Crystal record: Ca6AuSiN2 (Fm-3m)

This crystal was derived from Ca3GeN (Pm-3m) by replacing 50% of the Ge by Si in an ordered pattern, then replacing Ge by Au.

Method
We optimised the atoms and lattice with plane-wave r2SCAN in our DFT code, keeping the symmetry. For comparison we relaxed it with PBEsol (our DFT code) and the machine-learned potential MACE-MPA-0.

Computing times, on virtual CPUs of a shared Intel Xeon (Granite Rapids) server
Method | k-points | One run
r2SCAN (our DFT code) | 6×6×6 | 24 s on 1 CPU
r2SCAN (VASP) | 6×6×6 | not given
PBEsol (our DFT code) | 6×6×6 | 12 s on 1 CPU
SCAN (VASP) | 6×6×6 | not given
MACE-MPA-0 | n/a | under 1 s on 1 CPU
One run is the wall time to compute the 10-atom cell from scratch, at fixed geometry with those k-points, plus any analysis of its bands, orbitals and charges, which differs between methods.

The density of states is a broadened average over interpolated bands, and can be 20% or more from the value at the Fermi level itself.

Properties
Property | r2SCAN | PBEsol | MACE-MPA-0
Formation energy (eV/atom) | −0.820 | −0.754 | −0.750
Volume per atom (Å³) | 22.08 | 21.55 | 22.54
Bulk modulus (GPa) | 61 | 61 | 56
Density of states at E_F (states/eV per atom) | 0.57 | 0.58 | n/a
Shear modulus (GPa) | 39 | 41 | 35
Debye temperature from elasticity (K) | 382 | 387 | 361
Highest phonon at Γ (cm⁻¹) | n/a | 412 | 352

It has no band gap in r2SCAN, and the states at the Fermi level are mainly Ca d and Au p.

Stability
At 0 K, PBEsol finds a vibration that is very soft or unstable.

Structure
The crystal is cubic (Fm-3m). Its primitive cell in POSCAR format:
Ca6AuSiN2
1.0
4.7974 0 4.7974
0 4.7974 4.7974
0 -4.7974 4.7974
N Ca Si Au
2 6 1 1
Direct
0.5 0.25 0.75
0.5 0.75 0.25
0.5 0 0
0.5 0.5 0.5
0 0.5 0
0 0 0.5
0.5 0 0.5
0.5 0.5 0
0 0 0
0 0.5 0.5